Relaxed structures: YZnSn2

The outermost plane of Sn on both faces of a (100) film of YZnSn2 was replaced by Si, Ge or In. The film has 16 atoms in its cell. They relaxed, at the in-plane lattice that an earlier step gave it.

A (100) film of YZnSn2, about 9 Å thick, relaxed in PBEsol:
16
Lattice="4.3065 0 0 0 9.6644 0 0 0 19.4597" pbc="T T F"
Sn 0 1.208 6.327
Sn 2.153 5.006 6.509
Y 0 7.412 6.562
Zn 2.153 9.485 6.881
Y 2.153 2.447 8.449
Sn 0 4.889 8.548
Sn 2.153 7.54 8.781
Zn 0 9.613 8.856
Zn 2.153 0.051 10.604
Sn 0 2.124 10.678
Sn 2.153 4.775 10.911
Y 0 7.218 11.011
Zn 0 0.179 12.578
Y 2.153 2.252 12.898
Sn 0 4.659 12.951
Sn 2.153 8.457 13.132

A (100) film of YZnSn2, about 9 Å thick, with Si for the outermost Sn, relaxed in PBEsol:
16
Lattice="4.3065 0 0 0 9.6644 0 0 0 19.8047" pbc="T T F"
Zn 2.153 9.441 6.733
Y 0 7.343 6.801
Si 0 0.829 6.9
Si 2.153 5.295 7.088
Y 2.153 2.375 8.391
Sn 0 4.802 8.699
Sn 2.153 7.579 9.029
Zn 0 9.478 9.116
Zn 2.153 0.186 10.689
Sn 0 2.086 10.775
Sn 2.153 4.862 11.106
Y 0 7.289 11.413
Si 0 4.37 12.717
Si 2.153 8.835 12.904
Y 2.153 2.321 13.004
Zn 0 0.224 13.072

A (100) film of YZnSn2, about 9 Å thick, with Ge for the outermost Sn, relaxed in PBEsol:
16
Lattice="4.3065 0 0 0 9.6644 0 0 0 19.8047" pbc="T T F"
Ge 0 0.92 6.824
Y 0 7.34 6.794
Zn 2.153 9.416 6.771
Ge 2.153 5.211 6.988
Y 2.153 2.375 8.424
Sn 0 4.819 8.721
Sn 2.153 7.578 9.02
Zn 0 9.501 9.099
Zn 2.153 0.164 10.705
Sn 0 2.086 10.785
Sn 2.153 4.845 11.083
Y 0 7.289 11.381
Ge 0 4.453 12.817
Zn 0 0.249 13.034
Y 2.153 2.324 13.01
Ge 2.153 8.744 12.98

A (100) film of YZnSn2, about 9 Å thick, with In for the outermost Sn, relaxed in PBEsol:
16
Lattice="4.3065 0 0 0 9.6644 0 0 0 19.8047" pbc="T T F"
Zn 2.153 0.152 6.362
In 0 2.585 6.413
In 2.153 4.941 6.535
Y 0 7.479 6.687
Zn 0 0.34 8.389
Sn 0 4.852 8.751
Sn 2.153 8.342 8.795
Y 2.153 2.361 8.999
Y 0 7.303 10.806
Sn 0 1.323 11.009
Sn 2.153 4.813 11.054
Zn 2.153 9.325 11.415
Y 2.153 2.185 13.118
In 0 4.724 13.27
In 2.153 7.079 13.392
Zn 0 9.512 13.442
